Relaxed structures: AgFeGa4Se8

One point defect at a time was put into AgFeGa4Se8: Se vacancy (site 2 of 4); Fe interstitial. The perfect cell has 28 atoms. Its lattice was held, and the atoms relaxed.

A neutral Se vacancy (site 2 of 4) in AgFeGa4Se8 (C2), 28-atom cell, spin-polarized, relaxed in PBE:
27
Lattice="-6.4893 -2.7423 -0.034 -1.8673 2.7423 -9.9298 6.4893 -8.2268 0.034" pbc="T T T"
Ag -2.069 -5.673 -9.901
Ga -5.878 -0.436 -9.318
Se -3.805 -1.551 -9.237
Se 2.546 -4.494 -8.979
Ga 0.834 -2.798 -8.685
Se -1.274 -3.908 -8.062
Se -1.18 1.637 -7.876
Se -4.821 -4.076 -6.882
Ga -0.235 0.077 -6.268
Ga -0.858 -5 -6.041
Se -2.33 -6.869 -5.675
Se -2.193 -1.385 -5.733
Fe -4.202 -5.437 -4.984
Fe -3.86 -0.277 -4.461
Se -6.021 -1.325 -4.36
Se 0.427 -4.109 -4.229
Ga -1.437 -8.117 -3.702
Ga -1.539 -2.633 -3.667
Se -3.45 -4.098 -3.11
Se 3.066 -6.692 -2.964
Se -0.562 -6.715 -1.974
Se -0.639 -1.147 -2.019
Ga -2.587 -5.598 -1.286
Ga 3.844 -8.29 -1.162
Se 1.888 -9.74 -0.919
Se 2.017 -4.296 -0.728
Ag 0.069 -2.671 0

A neutral Fe interstitial in AgFeGa4Se8 (C2), 28-atom cell, spin-polarized, relaxed in PBE:
29
Lattice="-6.4893 -2.7423 -0.034 -1.8673 2.7423 -9.9298 6.4893 -8.2268 0.034" pbc="T T T"
Ag -1.777 -5.467 -9.917
Se 2.614 -4.25 -9.221
Se -3.883 -1.702 -9.105
Ga -5.656 -0.121 -8.783
Ga 0.709 -2.776 -8.575
Se -1.142 1.33 -7.963
Se -1.263 -3.975 -7.847
Fe 3.439 -5.543 -7.372
Se 1.512 -6.932 -6.758
Se -4.899 -4.101 -6.78
Ga -0.381 -5.402 -6.148
Ga -0.388 -0.066 -6.059
Se -2.351 -1.466 -5.613
Se -2.329 -6.875 -5.533
Fe 2.195 -2.733 -4.859
Fe -4.169 -0.06 -4.872
Se 0.394 -4.193 -4.17
Se -6.08 -1.428 -4.234
Ga -1.577 -2.771 -3.654
Ga -1.547 -8.302 -3.59
Se 2.947 -6.871 -2.993
Se -3.529 -4.142 -3.029
Se -0.704 -6.731 -1.989
Se -0.674 -1.256 -2
Ga 3.787 -8.41 -1.23
Ga -2.72 -5.625 -1.191
Se 1.936 -9.881 -0.743
Se 1.949 -4.419 -0.7
Ag -0.114 -2.933 -0.097
